Computed properties of KCu3MnS4 (P-43m)

The starting structure is that of KCu3MnSe4 (P-43m), with Se replaced by S.

How was it computed?
Structure relaxed by PBEsol in the program GPAW. Relaxed separately: the machine-learned potential MACE-MPA-0.

Computing times, on virtual CPUs of a shared server
Method | k-points | One run
PBEsol (GPAW) | 6×6×6 | 2.7 min on 2 CPUs
MACE-MPA-0 | n/a | under 1 s on 1 CPU
One run is the wall time to compute the 9-atom cell from scratch, at fixed geometry with those k-points, plus any analysis of its bands, orbitals and charges, which differs between methods.

A machine-learned potential finds that this structure, once disturbed, distorts and gains at least 20 meV per atom. The density of states is a broadened average over interpolated bands, and can be 20% or more from the value at the Fermi level itself. The formation energy's elemental references include antiferromagnetic fcc Mn and the S8 molecule. Bulk KCu3MnS4 was computed with parallel spins. At its relaxed geometry under PBEsol, one antiparallel start ends within 15 meV per magnetic atom, so the true order is left open. The k-mesh alone can make changes of about 3% in the density of states, so its trend here is hardly resolved.

Where are the atoms?
The crystal is cubic (P-43m). Its primitive cell in extended XYZ format, in Å:
9
Lattice="-5.6837 0 0 0 -5.6837 0 0 0 5.6837" pbc="T T T"
S -1.246 -1.246 1.246
S -4.438 -4.438 1.246
S -1.246 -4.438 4.438
S -4.438 -1.246 4.438
K -2.842 -2.842 2.842
Mn 0 0 0
Cu 0 -2.842 0
Cu 0 0 2.842
Cu -2.842 0 0

What does the calculation predict?
Property | PBEsol | MACE-MPA-0
Formation energy (eV/atom) | −0.443 | −0.486
Spin moment per atom (μB) | 0.33 | n/a
Volume per atom (Å³) | 20.40 | 21.19
Density of states at E_F (states/eV per atom) | 0.59 | n/a

It has no band gap in PBEsol, and the states at the Fermi level are mainly Mn d, S p and Cu d.

What is known of its stability?
At 0 K, MACE-MPA-0 finds it unstable against strain.